NiZnAs (P4/nmm)

NiZnAs was derived from NiZnAs (F-43m) by relaxing it anew from a structure of space group P4/nmm.

We optimised the atoms and lattice with plane-wave r2SCAN in VASP, keeping the symmetry. We then ran the hybrid HSE06 (VASP) and RPA@r2SCAN (VASP) on the result. For comparison we relaxed it with the machine-learned potential PET-OMat-S.

Computing times, on virtual CPUs of a shared Intel Xeon server
Method | k-points | One run
r2SCAN (VASP) | 9×9×6 | not given
r2SCAN (GPAW) | 9×9×6 | 2.8 min on 4 CPUs
revTPSS (VASP) | 9×9×6 | not given
MS1 (VASP) | 9×9×6 | not given
HSE06 (VASP) | 8×8×6 | not given
HSE12s (VASP) | 8×8×6 | not given
RPA@r2SCAN (VASP) | n/a | not given
PET-OMat-S | n/a | under 1 s on 1 CPU
PBEsol+DMFT (w2dynamics) | 10×10×6 | not given
One run is the wall time to compute the 6-atom cell from scratch, at fixed geometry with those k-points, plus any analysis of its bands, orbitals and charges, which differs between methods. HSE06 (VASP) takes its exact exchange from every second k-point along each axis. The RPA's time for a cell covers about twenty starts of its program, on the primitive cell and several k-meshes, which count as one run. DMFT's k-points and times are for primitive cells, which can have fewer atoms, and one run covers its bands and all the iterations of its loop.

The properties listed below are for a state with no moment on Ni. The RPA's numerical error is about 5 meV per atom in a crystal with a clear gap and 15 in one without, or at times three times that, so it doesn't resolve smaller differences. Its formation energies count from magnetic elements whose own energies can be 0.1 to 0.2 eV per atom off. HSE06 tends to make a metal's bands too wide and its moments too large, so a GGA is often nearer to measurement. The density of states is a broadened average over interpolated bands, and can be 20% or more from the value at the Fermi level itself.

{"space_group": "P4/nmm (No. 129, origin choice 1)", "abc_angstrom": [3.941, 3.941, 5.535], "angles": [90, 90, 90], "sites": [["Ni", "2a", 0, 0, 0], ["Zn", "2c", 0.5, 0, 0.2935], ["As", "2c", 0, 0.5, 0.2592]]}

At 0 K, PET-OMat-S finds no imaginary vibration in a supercell of 48 atoms. In r2SCAN another structure, of space group F-43m, lies 9 meV/atom lower. In RPA@r2SCAN (VASP), at the r2SCAN geometry, another structure, of space group F-43m, lies 17 meV/atom higher.

Property | Method and value
Formation energy (eV/atom) | r2SCAN gives −0.254, RPA@r2SCAN gives −0.274, PET-OMat-S gives −0.223
Volume per atom (Å³) | r2SCAN gives 14.33, PET-OMat-S gives 14.77
Bulk modulus (GPa) | PET-OMat-S gives 103
Density of states at E_F (states/eV per atom) | r2SCAN gives 0.43, HSE06 gives 0.28

It has no band gap in r2SCAN, and the states at the Fermi level are mainly Ni d. It has none in HSE06 or HSE12s either. Dynamical mean-field theory (PBEsol+DMFT in w2dynamics; U = 8.5 eV and J = 0.93 eV on Ni d; a static U of 2 eV on As p) describes the paramagnet at 600 K. Such results depend on U and J, and some true Mott insulators stay metals. The paramagnet is a Fermi liquid. It has a mass enhancement of 1.2 and no large unscreened d moment.